La3Zn2Ge (P4/mmm)

La3Zn2Ge was modelled from La3Zn2Al (P4/mmm) by replacing Al by Ge.

How was it computed?
Structure relaxed by r2SCAN in our DFT code. Relaxed separately: PBEsol (our DFT code).

Computing times, on virtual CPUs of a shared AMD EPYC server
Method | k-points | One run
r2SCAN (our DFT code) | 10×10×3 | 46 s on 1 CPU
PBEsol (our DFT code) | 10×10×3 | 30 s on 1 CPU
SCAN (VASP) | 10×10×3 | not given
HSE06 (our DFT code) | 8×8×3 | 49 s on 4 CPUs
HSE03 (our DFT code) | 8×8×3 | 70 s on 4 CPUs
One run is the wall time to compute the 6-atom cell from scratch, at fixed geometry with those k-points, plus any analysis of its bands, orbitals and charges, which differs between methods.

The plasma energy is the unscreened one, from the bands' slopes on the Fermi surface, which was sampled on a fine grid of its own, and not on the k-mesh. It is not the plasmon's energy, which is shifted by transitions between bands. Among metals that have been measured, Drude fits to optical data mostly come within 10% of such values for simple and noble metals. They are up to about 40% lower for transition metals and their compounds, and lower still for strongly correlated ones. The mean over directions is a root mean square. The product ρλ of resistivity and mean free path follows from the Fermi surface alone, which was sampled on a fine grid of its own, and not on the k-mesh. It assumes one mean free path λ for all electrons, and gives neither ρ nor λ by itself. The smaller it is, the less resistivity a thin film's or wire's surfaces add. As a guide to real films it is rough: among metals that have been measured, fits to resistivity against thickness match it for some, and are larger for most, at times tenfold. The mean over directions is a harmonic one, and can be far from the value in any one direction: here the values in the basal plane and along c differ by a factor of up to 2.2.

What does the calculation predict?
Method | Formation energy (eV/atom) | Volume per atom (Å³) | Drude plasma energy (mean over directions), in eV | Resistivity times mean free path, ρλ (mean over directions), in 10⁻¹⁶ Ω m²
r2SCAN | −0.471 | 26.52 | 3.63 | 14.7
PBEsol | −0.419 | 25.13 | 3.89 | 13.9

It has no band gap in r2SCAN, and the states at the Fermi level are mainly La d. It has none in HSE06 or HSE03 either. PBEsol+D3(BJ) in the program GPAW has no result, as it didn't converge within the allowed steps.

What is known of its stability?
At 0 K, PBEsol finds no imaginary vibration at the zone centre.

Where are the atoms?
data_La3Zn2Ge
_symmetry_space_group_name_H-M 'P4/mmm'
_symmetry_Int_Tables_number 123
_cell_length_a 3.737
_cell_length_b 3.737
_cell_length_c 11.396
_cell_angle_alpha 90
_cell_angle_beta 90
_cell_angle_gamma 90
loop_
_atom_site_label
_atom_site_fract_x
_atom_site_fract_y
_atom_site_fract_z
Ge1 0.5 0.5 0.5
Zn1 0.5 0.5 0.1572
La1 0 0 0
La2 0 0 0.335